Relaxed structures: GeSi2O6

The amount of N in GeSi2O6 was varied, by putting it in place of one O atom (site 1 of 3) in cells of 54, 36 and 9 atoms. In each cell the atoms and the lattice relaxed.

N substituting for O (site 1 of 3) in GeSi2O6 (C2), 2.78% N, spin-polarized, relaxed in PBE:
54
Lattice="-8.8131 -0.0302 -0.06 -4.3946 -7.5194 5.5324 -4.3432 7.5117 5.5626" pbc="T T T"
O -1.898 0.297 0.256
Si -2.063 -1.197 0.885
O -9.417 -1.679 1.411
O -5.001 0.786 1.415
O -3.156 -1.24 2.097
O -7.524 1.287 2.087
Ge -8.803 -2.673 2.72
Ge -8.772 2.34 2.726
Ge -4.393 -0.173 2.768
O -10.046 -3.724 3.375
O -5.643 -1.24 3.413
O -10.032 1.302 3.381
O -5.612 3.808 3.411
O -8.202 -1.644 4.013
O -8.163 3.365 4.014
O -3.772 -4.161 4.071
N -3.889 0.969 4.099
Si -6.756 -6.2 4.604
Si -11.137 -3.715 4.593
Si -6.751 -1.195 4.616
Si -11.115 1.344 4.608
Si -6.715 3.82 4.62
O -6.924 -4.714 5.25
O -11.312 -2.225 5.228
O -11.206 2.837 5.243
O -6.879 5.311 5.249
O -6.922 0.294 5.254
O -10.647 -4.722 5.78
O -6.284 -2.207 5.81
O -10.701 0.281 5.775
O -6.25 2.803 5.807
O -10.635 5.345 5.818
Si -10.838 -6.22 6.388
Si -6.433 -3.702 6.432
Si -10.83 -1.215 6.415
Si -6.412 1.309 6.428
Si -10.772 3.85 6.446
O -13.787 -4.185 6.952
O -9.37 -1.651 7
O -13.775 0.807 6.957
O -9.324 3.399 7.05
O -11.914 -1.233 7.638
O -11.885 3.798 7.643
O -7.515 -3.725 7.662
O -7.495 1.298 7.658
Ge -8.757 -2.662 8.304
Ge -13.162 -0.176 8.277
Ge -8.729 2.351 8.328
O -14.409 -1.217 8.937
O -9.99 1.307 8.962
O -12.544 0.865 9.548
O -8.141 -1.648 9.598
Si -15.516 -1.19 10.142
O -15.703 0.309 10.752
